Relaxed structures: Ti4GeSi7

In Ti4GeSi7, every Ti atom was replaced by V or Zr. Each began in the structure of Ti4GeSi7, and the atoms and the lattice relaxed within its symmetry.

Zr4GeSi7 (C2), held on the lattice of Ti4GeSi7, relaxed in PBEsol (VASP):
{"group": "C2", "cell": {"a": 4.789, "b": 8.227, "c": 8.535, "beta": 90.01}, "sites": [["Ge", "2b", 0, 0.3414, 0.5], ["Si", "2a", 0, 0.1574, 0], ["Si", "2a", 0, 0.8413, 0], ["Si", "2b", 0, 0.6583, 0.5], ["Si", "4c", 0.2446, 0.9087, 0.7531], ["Si", "4c", 0.25, 0.0925, 0.2497], ["Zr", "2a", 0, 0.5, 0], ["Zr", "2b", 0, 0, 0.5], ["Zr", "4c", 0.2499, 0.7495, 0.2489]]}
